Relaxed structures: YP5

In YP5, one Y atom in 6 was replaced by Ca, Sr or Hf. All runs used one cell of 36 atoms, in which the atoms and the lattice relaxed.

YP5 (P21/m), relaxed in N12 (VASP):
{"group": "P2_1/m", "cell": {"a": 4.848, "b": 9.257, "c": 5.265, "beta": 102.71}, "sites": [["P", "2e", 0.2735, 0.75, 0.894], ["P", "4f", 0.2845, 0.0295, 0.4042], ["P", "4f", 0.3832, 0.0928, 0.0436], ["Y", "2e", 0.005, 0.75, 0.3476]]}

YP5 (P21/m), relaxed in r2SCAN+SOC (our DFT code):
{"group": "P2_1/m", "cell": {"a": 4.968, "b": 9.42, "c": 5.368, "beta": 102.21}, "sites": [["P", "2e", 0.2809, 0.75, 0.893], ["P", "4f", 0.2879, 0.0285, 0.4036], ["P", "4f", 0.3847, 0.0918, 0.0458], ["Y", "2e", 0.0028, 0.75, 0.3472]]}

Ca substituting for Y in YP5 (P21/m), 1 in 6, relaxed in r2SCAN (our DFT code):
36
Lattice="6.1398 0 -5.2793 0 -9.4349 0 -8.7826 0 -5.21" pbc="T T T"
Ca -2.968 -2.359 -8.597
P -1.618 -9.044 -8.358
P -1.618 -5.108 -8.358
P -4.799 -4.447 -7.354
P 0.192 -4.407 -7.353
P -4.799 -0.271 -7.354
P 0.192 -0.311 -7.353
Y -3.452 -7.076 -7.099
Y 1.491 -7.076 -7.119
P -7.25 -2.359 -5.783
P 2.672 -2.359 -5.814
P -2.279 -2.359 -5.698
P 4.261 -3.854 -5.497
P -5.671 -3.846 -5.472
P -5.671 -0.871 -5.472
P 4.261 -0.864 -5.497
P -0.693 -3.85 -5.448
P -0.693 -0.868 -5.448
P 3.005 -8.561 -5.057
P 3.005 -5.592 -5.057
P -1.946 -8.56 -5.022
P -6.887 -8.544 -4.986
P -6.887 -5.608 -4.986
P -1.946 -5.592 -5.022
P 4.604 -7.076 -4.752
P -5.261 -7.076 -4.728
P -0.351 -7.076 -4.7
Y -4.164 -2.359 -3.393
Y 0.795 -2.359 -3.404
P -2.851 -9.128 -3.138
P 2.123 -9.116 -3.148
P -2.851 -5.025 -3.138
P 2.123 -5.036 -3.148
P -0.996 -4.435 -2.109
P -0.996 -0.282 -2.109
Y 0.351 -7.076 -1.836

Ca substituting for Y in YP5 (P21/m), 1 in 6, relaxed in PBEsol (our DFT code):
36
Lattice="6.0124 0 -5.2704 0 -9.3691 0 -8.4418 0 -5.0166" pbc="T T T"
Ca -2.701 -2.342 -8.403
P -1.485 -8.939 -8.199
P -1.485 -5.114 -8.199
P -4.515 -4.371 -7.178
P 0.318 -4.332 -7.223
P 0.318 -0.353 -7.223
P -4.515 -0.313 -7.178
Y 1.449 -7.027 -7.052
Y -3.297 -7.027 -6.966
P 2.594 -2.342 -5.717
P -7.025 -2.342 -5.569
P -2.219 -2.342 -5.563
P 4.214 -3.82 -5.425
P 4.214 -0.865 -5.425
P -5.41 -3.807 -5.283
P -0.598 -3.809 -5.316
P -5.41 -0.877 -5.283
P -0.598 -0.876 -5.316
P 2.957 -8.485 -5.054
P 2.957 -5.568 -5.054
P -6.619 -8.474 -4.853
P -1.843 -8.488 -4.95
P -6.619 -5.579 -4.853
P -1.843 -5.566 -4.95
P 4.593 -7.027 -4.76
P -4.961 -7.027 -4.618
P -0.213 -7.027 -4.639
Y -3.951 -2.342 -3.257
Y 0.861 -2.342 -3.338
P -2.765 -9.025 -3.054
P 2.062 -9.015 -3.13
P -2.765 -5.029 -3.054
P 2.062 -5.039 -3.13
P -0.906 -4.366 -2.064
P -0.906 -0.319 -2.064
Y 0.323 -7.027 -1.832

Ca substituting for Y in YP5 (P21/m), 1 in 6, relaxed in N12 (VASP):
36
Lattice="6.0094 0 -5.2138 0 -9.2787 0 -8.501 0 -5.0347" pbc="T T T"
Ca -2.791 -2.32 -8.384
P -1.509 -8.858 -8.162
P -1.509 -5.06 -8.162
P -4.591 -4.354 -7.165
P 0.265 -4.303 -7.19
P -4.591 -0.285 -7.165
P 0.265 -0.336 -7.19
Y 1.446 -6.959 -6.998
Y -3.321 -6.959 -6.935
P 2.596 -2.32 -5.695
P -7.046 -2.32 -5.594
P -2.217 -2.32 -5.545
P 4.185 -3.784 -5.398
P 4.185 -0.855 -5.398
P -5.463 -3.774 -5.299
P -0.629 -3.777 -5.307
P -5.463 -0.866 -5.299
P -0.629 -0.863 -5.307
P 2.947 -8.406 -4.994
P 2.947 -5.512 -4.994
P -1.865 -8.408 -4.918
P -1.865 -5.51 -4.918
P -6.658 -8.392 -4.849
P -6.658 -5.526 -4.849
P 4.551 -6.959 -4.701
P -5.03 -6.959 -4.614
P -0.266 -6.959 -4.607
Y -3.998 -2.32 -3.277
Y 0.817 -2.32 -3.329
P -2.773 -8.954 -3.053
P 2.068 -8.946 -3.1
P -2.773 -4.964 -3.053
P 2.068 -4.972 -3.1
P -0.941 -4.345 -2.059
P -0.941 -0.295 -2.059
Y 0.336 -6.959 -1.807

Ca substituting for Y in YP5 (P21/m), 1 in 6, relaxed in r2SCAN+SOC (our DFT code):
36
Lattice="6.1391 0 -5.28 0 -9.4365 0 -8.7796 0 -5.2083" pbc="T T T"
Ca -2.967 -2.359 -8.597
P -1.617 -9.046 -8.357
P -1.617 -5.109 -8.357
P -4.796 -4.447 -7.353
P 0.194 -4.407 -7.352
P -4.796 -0.271 -7.353
P 0.194 -0.311 -7.352
Y -3.45 -7.077 -7.098
Y 1.492 -7.077 -7.119
P -7.247 -2.359 -5.781
P 2.671 -2.359 -5.814
P -2.277 -2.359 -5.697
P 4.261 -3.854 -5.498
P -5.668 -3.848 -5.47
P -5.668 -0.871 -5.47
P 4.261 -0.864 -5.498
P -0.691 -3.851 -5.448
P -0.691 -0.868 -5.448
P 3.005 -8.562 -5.057
P 3.005 -5.593 -5.057
P -1.945 -8.562 -5.021
P -6.884 -8.546 -4.985
P -6.884 -5.609 -4.985
P -1.945 -5.593 -5.021
P 4.604 -7.077 -4.753
P -5.259 -7.077 -4.726
P -0.349 -7.077 -4.699
Y -4.163 -2.359 -3.392
Y 0.795 -2.359 -3.404
P -2.85 -9.129 -3.138
P 2.122 -9.117 -3.149
P -2.85 -5.026 -3.138
P 2.122 -5.038 -3.149
P -0.996 -4.435 -2.109
P -0.996 -0.283 -2.109
Y 0.352 -7.077 -1.836

Ca substituting for Y in YP5 (P21/m), 1 in 6, relaxed in HSE06 (our DFT code):
36
Lattice="6.1131 0 -5.2476 0 -9.4033 0 -8.7631 0 -5.2003" pbc="T T T"
Ca -2.982 -2.351 -8.568
P -1.619 -9.007 -8.315
P -1.619 -5.098 -8.315
P -4.792 -4.438 -7.334
P 0.185 -4.394 -7.322
P -4.792 -0.263 -7.334
P 0.185 -0.308 -7.322
Y -3.455 -7.052 -7.072
Y 1.484 -7.052 -7.084
P -7.236 -2.351 -5.773
P 2.651 -2.351 -5.79
P -2.285 -2.351 -5.684
P -5.659 -3.832 -5.456
P 4.236 -3.841 -5.47
P -5.659 -0.87 -5.456
P 4.236 -0.86 -5.47
P -0.703 -3.836 -5.424
P -0.703 -0.866 -5.424
P -6.863 -8.512 -4.975
P -1.947 -8.528 -5.004
P 2.986 -8.531 -5.031
P -6.863 -5.593 -4.975
P -1.947 -5.577 -5.004
P 2.986 -5.574 -5.031
P -5.242 -7.052 -4.71
P -0.355 -7.052 -4.674
P 4.581 -7.052 -4.722
Y -4.154 -2.351 -3.387
Y 0.782 -2.351 -3.39
P -2.853 -9.101 -3.126
P 2.103 -9.091 -3.127
P -2.853 -5.004 -3.126
P 2.103 -5.014 -3.127
P -0.993 -4.427 -2.108
P -0.993 -0.275 -2.108
Y 0.355 -7.052 -1.823

Sr substituting for Y in YP5 (P21/m), 1 in 6, relaxed in r2SCAN (our DFT code):
36
Lattice="6.1548 0 -5.305 0 -9.4705 0 -8.7984 0 -5.2285" pbc="T T T"
Sr -2.877 -2.368 -8.597
P -1.577 -8.985 -8.383
P -1.577 -5.22 -8.383
P -4.815 -4.515 -7.383
P 0.184 -4.409 -7.383
P 0.184 -0.327 -7.383
P -4.815 -0.22 -7.383
Y 1.471 -7.103 -7.157
Y -3.461 -7.103 -7.126
P -7.217 -2.368 -5.871
P 2.674 -2.368 -5.848
P -2.252 -2.368 -5.592
P -5.665 -3.871 -5.509
P -0.68 -3.884 -5.455
P 4.251 -3.883 -5.543
P -5.665 -0.865 -5.509
P -0.68 -0.852 -5.455
P 4.251 -0.852 -5.543
P 2.989 -8.591 -5.084
P 2.989 -5.615 -5.084
P -6.877 -8.565 -5.011
P -1.954 -8.589 -5.04
P -6.877 -5.641 -5.011
P -1.954 -5.617 -5.04
P -5.242 -7.103 -4.761
P 4.588 -7.103 -4.775
P -0.361 -7.103 -4.704
Y -4.175 -2.368 -3.4
Y 0.767 -2.368 -3.433
P -2.873 -9.16 -3.162
P 2.109 -9.157 -3.172
P -2.873 -5.046 -3.162
P 2.109 -5.049 -3.172
P -1.018 -4.47 -2.125
P -1.018 -0.265 -2.125
Y 0.349 -7.103 -1.839

Sr substituting for Y in YP5 (P21/m), 1 in 6, relaxed in PBEsol (our DFT code):
36
Lattice="6.0251 0 -5.2995 0 -9.4063 0 -8.4549 0 -5.0397" pbc="T T T"
Sr -2.572 -2.352 -8.39
P -1.437 -8.865 -8.238
P -1.437 -5.244 -8.238
P 0.299 -4.332 -7.268
P 0.299 -0.371 -7.268
P -4.521 -4.442 -7.213
P -4.521 -0.261 -7.213
Y 1.416 -7.055 -7.096
Y -3.297 -7.055 -7
P -6.985 -2.352 -5.683
P 2.599 -2.352 -5.746
P 4.208 -3.849 -5.47
P 4.208 -0.854 -5.47
P -2.188 -2.352 -5.432
P -0.589 -3.852 -5.335
P -5.397 -3.83 -5.33
P -5.397 -0.874 -5.33
P -0.589 -0.851 -5.335
P 2.937 -8.52 -5.08
P 2.937 -5.589 -5.08
P -1.858 -8.516 -4.967
P -1.858 -5.594 -4.967
P -6.602 -8.495 -4.892
P -6.602 -5.614 -4.892
P 4.57 -7.055 -4.784
P -4.936 -7.055 -4.656
P -0.229 -7.055 -4.64
Y 0.798 -2.352 -3.382
Y -3.979 -2.352 -3.26
P 2.049 -9.071 -3.154
P 2.049 -5.038 -3.154
P -2.792 -9.068 -3.079
P -2.792 -5.041 -3.079
P -0.927 -4.412 -2.075
P -0.927 -0.291 -2.075
Y 0.326 -7.055 -1.832

Sr substituting for Y in YP5 (P21/m), 1 in 6, relaxed in N12 (VASP):
36
Lattice="6.0244 0 -5.2448 0 -9.3197 0 -8.5092 0 -5.0501" pbc="T T T"
Sr -2.665 -2.33 -8.367
P -1.453 -8.791 -8.193
P -1.453 -5.189 -8.193
P -4.595 -4.43 -7.194
P 0.258 -4.303 -7.229
P 0.258 -0.356 -7.229
P -4.595 -0.23 -7.194
Y -3.318 -6.99 -6.965
Y 1.411 -6.99 -7.045
P -7 -2.33 -5.691
P 2.597 -2.33 -5.727
P 4.173 -3.816 -5.444
P -2.169 -2.33 -5.405
P 4.173 -0.844 -5.444
P -5.446 -3.8 -5.339
P -0.606 -3.824 -5.318
P -5.446 -0.86 -5.339
P -0.606 -0.836 -5.318
P 2.926 -8.443 -5.025
P 2.926 -5.537 -5.025
P -6.639 -8.418 -4.879
P -1.871 -8.441 -4.936
P -6.639 -5.561 -4.879
P -1.871 -5.538 -4.936
P -5.004 -6.99 -4.652
P 4.53 -6.99 -4.729
P -0.277 -6.99 -4.609
Y 0.76 -2.33 -3.364
Y -4.012 -2.33 -3.28
P -2.796 -8.995 -3.079
P 2.055 -8.999 -3.125
P -2.796 -4.985 -3.079
P 2.055 -4.98 -3.125
P -0.965 -4.386 -2.071
P -0.965 -0.273 -2.071
Y 0.337 -6.99 -1.81

Sr substituting for Y in YP5 (P21/m), 1 in 6, relaxed in r2SCAN+SOC (our DFT code):
36
Lattice="6.1546 0 -5.3058 0 -9.4715 0 -8.7969 0 -5.2279" pbc="T T T"
Sr -2.877 -2.368 -8.596
P -1.577 -8.986 -8.383
P -1.577 -5.221 -8.383
P -4.813 -4.515 -7.383
P 0.185 -4.409 -7.383
P 0.185 -0.326 -7.383
P -4.813 -0.22 -7.383
Y 1.472 -7.104 -7.157
Y -3.46 -7.104 -7.126
P -7.216 -2.368 -5.87
P 2.674 -2.368 -5.849
P -2.249 -2.368 -5.59
P -5.663 -3.871 -5.508
P -0.678 -3.885 -5.456
P 4.251 -3.884 -5.544
P -5.663 -0.865 -5.508
P -0.678 -0.851 -5.456
P 4.251 -0.852 -5.544
P 2.988 -8.592 -5.085
P 2.988 -5.615 -5.085
P -6.876 -8.566 -5.011
P -1.953 -8.59 -5.04
P -6.876 -5.641 -5.011
P -1.953 -5.617 -5.04
P -5.241 -7.104 -4.76
P 4.588 -7.104 -4.776
P -0.36 -7.104 -4.704
Y -4.175 -2.368 -3.4
Y 0.766 -2.368 -3.434
P -2.873 -9.161 -3.163
P 2.109 -9.158 -3.172
P -2.873 -5.046 -3.163
P 2.109 -5.05 -3.172
P -1.017 -4.47 -2.125
P -1.017 -0.265 -2.125
Y 0.35 -7.104 -1.839

Sr substituting for Y in YP5 (P21/m), 1 in 6, relaxed in HSE06 (our DFT code):
36
Lattice="6.1292 0 -5.2709 0 -9.4384 0 -8.7836 0 -5.2203" pbc="T T T"
Sr -2.903 -2.36 -8.573
P -1.58 -8.951 -8.337
P -1.58 -5.206 -8.337
P -4.814 -4.505 -7.367
P -4.814 -0.214 -7.367
P 0.179 -4.397 -7.349
P 0.179 -0.322 -7.349
Y -3.467 -7.079 -7.099
Y 1.462 -7.079 -7.12
P -7.206 -2.36 -5.856
P 2.65 -2.36 -5.823
P -2.259 -2.36 -5.586
P -5.656 -3.857 -5.492
P 4.223 -3.869 -5.513
P -5.656 -0.863 -5.492
P 4.223 -0.85 -5.513
P -0.691 -3.869 -5.428
P -0.691 -0.85 -5.428
P 2.969 -8.56 -5.057
P 2.969 -5.598 -5.057
P -1.956 -8.556 -5.023
P -6.857 -8.534 -5
P -6.857 -5.624 -5
P -1.956 -5.601 -5.023
P -5.227 -7.079 -4.742
P -0.366 -7.079 -4.679
P 4.566 -7.079 -4.742
Y -4.169 -2.36 -3.396
Y 0.759 -2.36 -3.416
P -2.876 -9.133 -3.15
P -2.876 -5.025 -3.15
P 2.088 -9.129 -3.15
P 2.088 -5.029 -3.15
P -1.017 -4.459 -2.125
P -1.017 -0.26 -2.125
Y 0.351 -7.079 -1.828

Hf substituting for Y in YP5 (P21/m), 1 in 6, relaxed in r2SCAN (our DFT code):
36
Lattice="6.0476 0 -5.1837 0 -9.3553 0 -8.7248 0 -5.1993" pbc="T T T"
Hf -3.097 -2.339 -8.609
P -1.773 -9.216 -8.308
P -1.773 -4.817 -8.308
P 0.158 -4.396 -7.312
P -4.728 -4.308 -7.299
P -4.728 -0.369 -7.299
P 0.158 -0.282 -7.312
Y -3.447 -7.016 -6.996
Y 1.521 -7.016 -6.982
P -2.357 -2.339 -5.917
P -7.319 -2.339 -5.671
P 2.63 -2.339 -5.721
P -0.749 -3.798 -5.455
P -0.749 -0.88 -5.455
P -5.649 -3.787 -5.402
P 4.253 -3.783 -5.377
P -5.649 -0.891 -5.402
P 4.253 -0.895 -5.377
P -6.92 -8.517 -4.991
P -1.974 -8.496 -4.954
P -6.92 -5.516 -4.991
P -1.974 -5.537 -4.954
P 3.006 -8.501 -4.939
P 3.006 -5.532 -4.939
P -0.368 -7.016 -4.66
P -5.359 -7.016 -4.619
P 4.598 -7.016 -4.631
Y -4.153 -2.339 -3.384
Y 0.76 -2.339 -3.377
P -2.821 -9.101 -3.059
P 2.11 -9.111 -3.083
P -2.821 -4.932 -3.059
P 2.11 -4.921 -3.083
P -0.909 -4.392 -2.075
P -0.909 -0.285 -2.075
Y 0.391 -7.016 -1.819

Hf substituting for Y in YP5 (P21/m), 1 in 6, relaxed in PBEsol (our DFT code):
36
Lattice="5.9437 0 -5.1444 0 -9.2911 0 -8.4966 0 -5.0684" pbc="T T T"
Hf -2.986 -2.323 -8.462
P -1.712 -9.15 -8.159
P -1.712 -4.787 -8.159
P 0.245 -4.352 -7.214
P -4.553 -4.267 -7.166
P -4.553 -0.378 -7.166
P 0.245 -0.293 -7.214
Y -3.357 -6.968 -6.881
Y 1.516 -6.968 -6.9
P -2.304 -2.323 -5.804
P 2.548 -2.323 -5.646
P -7.177 -2.323 -5.517
P -5.479 -3.752 -5.261
P -0.67 -3.762 -5.346
P 4.198 -3.75 -5.308
P -5.479 -0.893 -5.261
P -0.67 -0.883 -5.346
P 4.198 -0.896 -5.308
P -6.756 -8.455 -4.89
P -1.902 -8.43 -4.894
P 2.952 -8.435 -4.908
P -6.756 -5.482 -4.89
P -1.902 -5.506 -4.894
P 2.952 -5.502 -4.908
P -0.269 -6.968 -4.6
P 4.573 -6.968 -4.603
P -5.17 -6.968 -4.52
Y -3.996 -2.323 -3.313
Y 0.794 -2.323 -3.317
P -2.766 -9.017 -2.995
P 2.044 -9.028 -3.045
P -2.766 -4.919 -2.995
P 2.044 -4.908 -3.045
P -0.843 -4.349 -2.045
P -0.843 -0.296 -2.045
Y 0.364 -6.968 -1.805

Hf substituting for Y in YP5 (P21/m), 1 in 6, relaxed in N12 (VASP):
36
Lattice="5.9198 0 -5.0986 0 -9.1952 0 -8.4789 0 -5.0421" pbc="T T T"
Hf -2.991 -2.299 -8.405
P -1.71 -9.064 -8.107
P -1.71 -4.728 -8.107
P 0.213 -4.311 -7.158
P 0.213 -0.287 -7.158
P -4.557 -4.217 -7.118
P -4.557 -0.38 -7.118
Y -3.345 -6.896 -6.834
Y 1.512 -6.896 -6.841
P -2.298 -2.299 -5.775
P 2.562 -2.299 -5.594
P -7.152 -2.299 -5.488
P -0.692 -3.724 -5.319
P 4.184 -3.713 -5.267
P -0.692 -0.874 -5.319
P 4.184 -0.885 -5.267
P -5.478 -3.711 -5.239
P -5.478 -0.886 -5.239
P -6.737 -8.369 -4.855
P -1.904 -8.344 -4.851
P 2.948 -8.349 -4.859
P -6.737 -5.423 -4.855
P -1.904 -5.449 -4.851
P 2.948 -5.443 -4.859
P -0.299 -6.896 -4.565
P 4.54 -6.896 -4.565
P -5.178 -6.896 -4.496
Y -4.009 -2.299 -3.289
Y 0.776 -2.299 -3.296
P -2.75 -8.933 -2.975
P 2.054 -8.945 -3.021
P -2.75 -4.859 -2.975
P 2.054 -4.848 -3.021
P -0.855 -4.309 -2.03
P -0.855 -0.288 -2.03
Y 0.38 -6.896 -1.789

Hf substituting for Y in YP5 (P21/m), 1 in 6, relaxed in r2SCAN+SOC (our DFT code):
36
Lattice="6.0477 0 -5.1845 0 -9.3562 0 -8.7227 0 -5.1973" pbc="T T T"
Hf -3.103 -2.339 -8.613
P -1.771 -9.215 -8.308
P -1.771 -4.819 -8.308
P 0.159 -4.397 -7.313
P -4.727 -4.31 -7.3
P -4.727 -0.368 -7.3
P 0.159 -0.281 -7.313
Y -3.448 -7.017 -6.996
Y 1.52 -7.017 -6.984
P -2.353 -2.339 -5.911
P -7.316 -2.339 -5.662
P 2.634 -2.339 -5.715
P -0.746 -3.798 -5.455
P -0.746 -0.88 -5.455
P -5.646 -3.787 -5.401
P 4.257 -3.782 -5.376
P -5.646 -0.891 -5.401
P 4.257 -0.896 -5.376
P -6.919 -8.52 -4.989
P -1.971 -8.498 -4.953
P -6.919 -5.515 -4.989
P -1.971 -5.536 -4.953
P 3.008 -8.503 -4.94
P 3.008 -5.531 -4.94
P -0.366 -7.017 -4.655
P -5.361 -7.017 -4.613
P 4.599 -7.017 -4.627
Y -4.153 -2.339 -3.386
Y 0.759 -2.339 -3.378
P -2.82 -9.101 -3.06
P 2.109 -9.11 -3.086
P -2.82 -4.933 -3.06
P 2.109 -4.924 -3.086
P -0.908 -4.393 -2.075
P -0.908 -0.285 -2.075
Y 0.388 -7.017 -1.821

Hf substituting for Y in YP5 (P21/m), 1 in 6, relaxed in HSE06 (our DFT code):
36
Lattice="6.0115 0 -5.1523 0 -9.3156 0 -8.7011 0 -5.2008" pbc="T T T"
Hf -3.103 -2.329 -8.591
P -1.788 -9.172 -8.278
P -1.788 -4.801 -8.278
P 0.144 -4.379 -7.295
P -4.721 -4.296 -7.292
P -4.721 -0.362 -7.292
P 0.144 -0.278 -7.295
Y -3.451 -6.987 -6.978
Y 1.494 -6.987 -6.957
P -2.366 -2.329 -5.897
P -7.306 -2.329 -5.673
P 2.603 -2.329 -5.696
P -5.643 -3.768 -5.398
P -0.76 -3.778 -5.439
P 4.223 -3.765 -5.35
P -5.643 -0.89 -5.398
P -0.76 -0.879 -5.439
P 4.223 -0.893 -5.35
P -6.901 -8.48 -4.989
P -6.901 -5.493 -4.989
P -1.971 -8.458 -4.938
P 2.989 -8.463 -4.914
P -1.971 -5.515 -4.938
P 2.989 -5.51 -4.914
P -5.341 -6.987 -4.605
P -0.367 -6.987 -4.632
P 4.579 -6.987 -4.591
Y -4.146 -2.329 -3.386
Y 0.745 -2.329 -3.369
P 2.09 -9.074 -3.063
P 2.09 -4.9 -3.063
P -2.821 -9.065 -3.049
P -2.821 -4.908 -3.049
P -0.905 -4.378 -2.077
P -0.905 -0.28 -2.077
Y 0.379 -6.987 -1.814
